Relaxed structures: ZnHfSb2

Films of ZnHfSb2 with (11-20) faces were cut to different thicknesses. Each has the bulk's composition, and bare surfaces. Indices refer to the conventional cell of the ordered crystal (R3m). The in-plane lattice was held at the bulk's, and all atoms relaxed.

The (11-20) surface of ZnHfSb2 (R3m), 4.5 Å film, relaxed in PBE (VASP):
8
Lattice="7.7263 -0.0005 0 -2.6421 7.3669 0 0 0 15.2596" pbc="T T F"
Sb 5.757 1.514 6.386
Sb 1.119 4.408 6.402
Zn -1.329 4.009 7.372
Hf 3.35 2.96 7.459
Hf 2.029 6.644 7.801
Zn -0.008 0.326 7.887
Sb 2.44 0.725 8.858
Sb 4.436 5.197 8.874

The (11-20) surface of ZnHfSb2 (R3m), 6.8 Å film, relaxed in PBE (VASP):
12
Lattice="7.7263 -0.0005 0 -2.6421 7.3669 0 0 0 17.5193" pbc="T T F"
Sb 7.045 0.478 6.201
Sb 0.532 5.124 6.403
Zn 6.641 2.954 6.952
Hf 4.422 0.098 7.12
Sb 2.845 1.931 8.76
Sb 4.952 4.062 8.76
Hf 2.03 4.741 8.76
Zn 4.086 6.946 8.76
Hf 4.422 0.098 10.399
Zn 6.641 2.954 10.567
Sb 0.532 5.124 11.116
Sb 7.045 0.478 11.319

The (11-20) surface of ZnHfSb2 (R3m), 9.0 Å film, relaxed in PBE (VASP):
16
Lattice="7.7263 -0.0005 0 -2.6421 7.3669 0 0 0 19.7789" pbc="T T F"
Sb 1.531 5.019 6.695
Sb 4.028 4.213 7.904
Sb 2.781 0.619 8.36
Sb 6.213 1.67 8.366
Zn -0.596 5.19 8.576
Hf 1.183 3.002 8.722
Hf 2.466 6.349 9.295
Zn -2.454 7.088 9.269
Hf 3.787 2.665 10.484
Zn -1.133 3.404 10.51
Hf -0.138 6.685 11.057
Zn 0.725 1.506 11.203
Sb 1.459 4.303 11.419
Sb 4.892 5.353 11.412
Sb 5.349 0.53 11.875
Sb 2.852 1.336 13.084
